Relaxed structures: Fe5CoPt6

In Fe5CoPt6, every Pt atom was replaced by Mn, Ni or Pd. Each began in the structure of Fe5CoPt6, and the atoms and the lattice relaxed within its symmetry.

Fe5CoMn6 (Immm), spin-polarized, relaxed in PBEsol (doubtful):
{"group": "Immm", "cell": {"a": 3.445, "b": 6.94, "c": 10.318}, "sites": [["Co", "2d", 0, 0.5, 0], ["Fe", "2a", 0, 0, 0], ["Fe", "4i", 0, 0, 0.3328], ["Fe", "4j", 0, 0.5, 0.3334], ["Mn", "4h", 0, 0.2507, 0.5], ["Mn", "8l", 0, 0.2499, 0.1663]]}

Fe5CoNi6 (Immm), spin-polarized, relaxed in PBEsol:
{"group": "Immm", "cell": {"a": 3.478, "b": 7.075, "c": 10.454}, "sites": [["Co", "2d", 0, 0.5, 0], ["Fe", "2a", 0, 0, 0], ["Fe", "4i", 0, 0, 0.3355], ["Fe", "4j", 0, 0.5, 0.334], ["Ni", "4h", 0, 0.2494, 0.5], ["Ni", "8l", 0, 0.2504, 0.1661]]}

Fe5CoPd6 (Immm), spin-polarized, relaxed in PBEsol:
{"group": "Immm", "cell": {"a": 3.754, "b": 7.434, "c": 11.28}, "sites": [["Co", "2d", 0, 0.5, 0], ["Fe", "2a", 0, 0, 0], ["Fe", "4i", 0, 0, 0.3355], ["Fe", "4j", 0, 0.5, 0.3345], ["Pd", "4h", 0, 0.2493, 0.5], ["Pd", "8l", 0, 0.2506, 0.1664]]}

Fe5CoNi6 (Immm), held on the lattice of Fe5CoPt6, spin-polarized, relaxed in r2SCAN:
{"group": "Immm", "cell": {"a": 3.842, "b": 7.45, "c": 11.597}, "sites": [["Co", "2d", 0, 0.5, 0], ["Fe", "2a", 0, 0, 0], ["Fe", "4i", 0, 0, 0.3472], ["Fe", "4j", 0, 0.5, 0.3299], ["Ni", "4h", 0, 0.259, 0.5], ["Ni", "8l", 0, 0.2478, 0.1666]]}

Fe5CoNi6 (Immm), held on the lattice of Fe5CoPt6, spin-polarized, relaxed in PBEsol:
{"group": "Immm", "cell": {"a": 3.79, "b": 7.425, "c": 11.39}, "sites": [["Co", "2d", 0, 0.5, 0], ["Fe", "2a", 0, 0, 0], ["Fe", "4i", 0, 0, 0.3384], ["Fe", "4j", 0, 0.5, 0.336], ["Ni", "4h", 0, 0.2484, 0.5], ["Ni", "8l", 0, 0.2513, 0.1656]]}
